Relaxed structures: Co3Ga2Al

Films of Co3Ga2Al with (110) faces were cut to different thicknesses. Each has the bulk's composition, and bare surfaces. The in-plane lattice was held at the bulk's, and all atoms relaxed.

The (110) surface of Co3Ga2Al (P4/mmm), 4.0 Å film, spin-polarized, relaxed in r2SCAN:
12
Lattice="8.498 0 0 0 4.0152 0 0 0 15.006" pbc="T T F"
Ga 1.372 0 6.279
Ga 7.126 0 6.279
Al 4.249 0 6.46
Co 0 2.008 6.561
Co 2.765 2.008 6.581
Co 5.733 2.008 6.581
Co 0 0 8.445
Co 2.765 0 8.425
Co 5.733 0 8.425
Al 4.249 2.008 8.546
Ga 1.372 2.008 8.727
Ga 7.126 2.008 8.727

The (110) surface of Co3Ga2Al (P4/mmm), 4.0 Å film, spin-polarized, relaxed in PBEsol:
12
Lattice="8.4839 0 0 0 4.012 0 0 0 15.006" pbc="T T F"
Ga 1.413 0 6.228
Ga 7.071 0 6.228
Al 4.242 0 6.371
Co 0 2.006 6.715
Co 2.773 2.006 6.681
Co 5.71 2.006 6.681
Co 0 0 8.291
Co 2.773 0 8.325
Co 5.71 0 8.325
Al 4.242 2.006 8.635
Ga 1.413 2.006 8.778
Ga 7.071 2.006 8.778

The (110) surface of Co3Ga2Al (P4/mmm), 6.0 Å film, relaxed in r2SCAN:
18
Lattice="8.498 0 0 0 4.0152 0 0 0 17.012" pbc="T T F"
Ga 1.416 0 6.327
Ga 7.082 0 6.327
Al 4.249 0 6.47
Co 0 2.008 6.596
Co 2.81 2.008 6.595
Co 5.688 2.008 6.595
Co 0 0 8.506
Co 2.823 0 8.506
Co 5.675 0 8.506
Ga 1.416 2.008 8.506
Al 4.249 2.008 8.506
Ga 7.082 2.008 8.506
Co 0 2.008 10.416
Co 2.81 2.008 10.418
Co 5.688 2.008 10.418
Al 4.249 0 10.542
Ga 1.416 0 10.685
Ga 7.082 0 10.685

The (110) surface of Co3Ga2Al (P4/mmm), 6.0 Å film, relaxed in PBEsol:
18
Lattice="8.4839 0 0 0 4.012 0 0 0 17.012" pbc="T T F"
Ga 1.413 0 6.333
Ga 7.071 0 6.333
Al 4.242 0 6.461
Co 0 2.006 6.598
Co 2.803 2.006 6.595
Co 5.68 2.006 6.595
Co 0 0 8.506
Co 2.815 0 8.506
Co 5.669 0 8.506
Ga 1.413 2.006 8.506
Al 4.242 2.006 8.506
Ga 7.071 2.006 8.506
Co 0 2.006 10.414
Co 2.803 2.006 10.417
Co 5.68 2.006 10.417
Al 4.242 0 10.551
Ga 1.413 0 10.679
Ga 7.071 0 10.679

The (110) surface of Co3Ga2Al (P4/mmm), 8.0 Å film, relaxed in r2SCAN:
24
Lattice="8.498 0 0 0 4.0152 0 0 0 19.018" pbc="T T F"
Ga 1.415 0 6.302
Ga 7.083 0 6.302
Al 4.249 0 6.451
Co 0 2.008 6.599
Co 2.81 2.008 6.594
Co 5.688 2.008 6.594
Co 0 0 8.518
Co 2.833 0 8.523
Co 5.665 0 8.523
Ga 1.42 2.008 8.509
Al 4.249 2.008 8.505
Ga 7.078 2.008 8.509
Ga 1.42 0 10.509
Al 4.249 0 10.513
Ga 7.078 0 10.509
Co 0 2.008 10.5
Co 2.833 2.008 10.495
Co 5.665 2.008 10.495
Co 0 0 12.419
Co 2.81 0 12.424
Co 5.688 0 12.424
Al 4.249 2.008 12.567
Ga 1.415 2.008 12.716
Ga 7.083 2.008 12.716

The (110) surface of Co3Ga2Al (P4/mmm), 8.0 Å film, relaxed in PBEsol:
24
Lattice="8.4839 0 0 0 4.012 0 0 0 19.018" pbc="T T F"
Ga 1.412 0 6.305
Ga 7.072 0 6.305
Al 4.242 0 6.432
Co 0 2.006 6.608
Co 2.804 2.006 6.603
Co 5.68 2.006 6.603
Co 0 0 8.508
Co 2.824 0 8.513
Co 5.659 0 8.513
Ga 1.417 2.006 8.521
Al 4.242 2.006 8.516
Ga 7.067 2.006 8.521
Ga 1.417 0 10.497
Al 4.242 0 10.502
Ga 7.067 0 10.497
Co 0 2.006 10.51
Co 2.824 2.006 10.505
Co 5.659 2.006 10.505
Co 0 0 12.41
Co 2.804 0 12.415
Co 5.68 0 12.415
Al 4.242 2.006 12.586
Ga 1.412 2.006 12.713
Ga 7.072 2.006 12.713
